Relaxed structures: BaTe

Hydrostatic pressure was applied to BaTe. The atoms and the lattice relaxed at each pressure.

BaTe (Fm-3m), relaxed in SCAN (VASP):
{"group": "Fm-3m", "cell": {"a": 7.052}, "sites": [["Ba", "4a", 0, 0, 0], ["Te", "4b", 0, 0, 0.5]]}

BaTe (Fm-3m), at 1 GPa, relaxed in PBE+D3(BJ) (ABINIT):
{"group": "Fm-3m", "cell": {"a": 6.896}, "sites": [["Ba", "4a", 0, 0, 0], ["Te", "4b", 0, 0, 0.5]]}

BaTe (Fm-3m), at 1 GPa, relaxed in SCAN (VASP):
{"group": "Fm-3m", "cell": {"a": 6.985}, "sites": [["Ba", "4a", 0, 0, 0], ["Te", "4b", 0, 0, 0.5]]}

BaTe (Fm-3m), at 1 GPa, relaxed in PBE+D4 (CP2K):
{"group": "Fm-3m", "cell": {"a": 6.922}, "sites": [["Ba", "4a", 0, 0, 0], ["Te", "4b", 0, 0, 0.5]]}

BaTe (Fm-3m), at 2 GPa, relaxed in PBE+D3(BJ) (ABINIT):
{"group": "Fm-3m", "cell": {"a": 6.836}, "sites": [["Ba", "4a", 0, 0, 0], ["Te", "4b", 0, 0, 0.5]]}

BaTe (Fm-3m), at 2 GPa, relaxed in SCAN (VASP):
{"group": "Fm-3m", "cell": {"a": 6.925}, "sites": [["Ba", "4a", 0, 0, 0], ["Te", "4b", 0, 0, 0.5]]}

BaTe (Fm-3m), at 2 GPa, relaxed in PBE+D4 (CP2K):
{"group": "Fm-3m", "cell": {"a": 6.863}, "sites": [["Ba", "4a", 0, 0, 0], ["Te", "4b", 0, 0, 0.5]]}

BaTe (Fm-3m), at 3 GPa, relaxed in PBEsol (Quantum ESPRESSO):
{"group": "Fm-3m", "cell": {"a": 6.77}, "sites": [["Ba", "4a", 0, 0, 0], ["Te", "4b", 0, 0, 0.5]]}

BaTe (Fm-3m), at 3 GPa, relaxed in PBE+D3(BJ) (ABINIT):
{"group": "Fm-3m", "cell": {"a": 6.781}, "sites": [["Ba", "4a", 0, 0, 0], ["Te", "4b", 0, 0, 0.5]]}

BaTe (Fm-3m), at 3 GPa, relaxed in SCAN (VASP):
{"group": "Fm-3m", "cell": {"a": 6.87}, "sites": [["Ba", "4a", 0, 0, 0], ["Te", "4b", 0, 0, 0.5]]}

BaTe (Fm-3m), at 3 GPa, relaxed in PBE+D4 (CP2K):
{"group": "Fm-3m", "cell": {"a": 6.811}, "sites": [["Ba", "4a", 0, 0, 0], ["Te", "4b", 0, 0, 0.5]]}
